Relaxed structures: PbCd2SnSe4

The Cd and Pb atoms of PbCd2SnSe4 were arranged in different patterns on the sites that they share. All patterns used one cell of 16 atoms with 6 of these sites, and the atoms and the lattice relaxed.

PbCd2SnSe4 (Fmmm), relaxed in PBEsol (VASP):
{"group": "Fmmm", "cell": {"a": 8.265, "b": 11.664, "c": 16.481}, "sites": [["Cd", "8e", 0.25, 0.25, 0], ["Cd", "8i", 0, 0, 0.1252], ["Pb", "8i", 0, 0, 0.379], ["Se", "8d", 0.25, 0, 0.25], ["Se", "8g", 0.2314, 0, 0], ["Se", "16m", 0, 0.2391, 0.1187], ["Sn", "8f", 0.25, 0.25, 0.25]]}

PbCd2SnSe4 (C2), relaxed in PBEsol (VASP):
{"group": "C2", "cell": {"a": 8.266, "b": 16.49, "c": 7.131, "beta": 125.28}, "sites": [["Cd", "2a", 0, 0.125, 0], ["Cd", "2a", 0, 0.3767, 0], ["Cd", "2a", 0, 0.8715, 0], ["Cd", "2b", 0, 0.2512, 0.5], ["Pb", "2a", 0, 0.6248, 0], ["Pb", "2b", 0, 0.7509, 0.5], ["Se", "4c", 0.2248, 0.1274, 0.4767], ["Se", "4c", 0.235, 0.2559, 0.9832], ["Se", "4c", 0.2364, 0.3744, 0.4978], ["Se", "4c", 0.2422, 0.9942, 0.0004], ["Sn", "2b", 0, 0.4998, 0.5], ["Sn", "2b", 0, 0.9965, 0.5]]}

PbCd2SnSe4 (Pmm2), relaxed in r2SCAN (VASP):
{"group": "Pmm2", "cell": {"a": 4.143, "b": 5.993, "c": 8.314}, "sites": [["Cd", "1a", 0, 0, 0.7468], ["Cd", "1d", 0.5, 0.5, 0.4997], ["Pb", "1a", 0, 0, 0.2548], ["Se", "1b", 0, 0.5, 0.2706], ["Se", "1b", 0, 0.5, 0.7405], ["Se", "1c", 0.5, 0, 0.5202], ["Se", "1c", 0.5, 0, 0.9787], ["Sn", "1d", 0.5, 0.5, 0.9887]]}

PbCd2SnSe4 (Pmm2), relaxed in PBEsol (VASP):
{"group": "Pmm2", "cell": {"a": 4.112, "b": 5.922, "c": 8.188}, "sites": [["Cd", "1a", 0, 0, 0.7474], ["Cd", "1d", 0.5, 0.5, 0.5015], ["Pb", "1a", 0, 0, 0.2545], ["Se", "1b", 0, 0.5, 0.2661], ["Se", "1b", 0, 0.5, 0.7383], ["Se", "1c", 0.5, 0, 0.5203], ["Se", "1c", 0.5, 0, 0.9797], ["Sn", "1d", 0.5, 0.5, 0.9921]]}
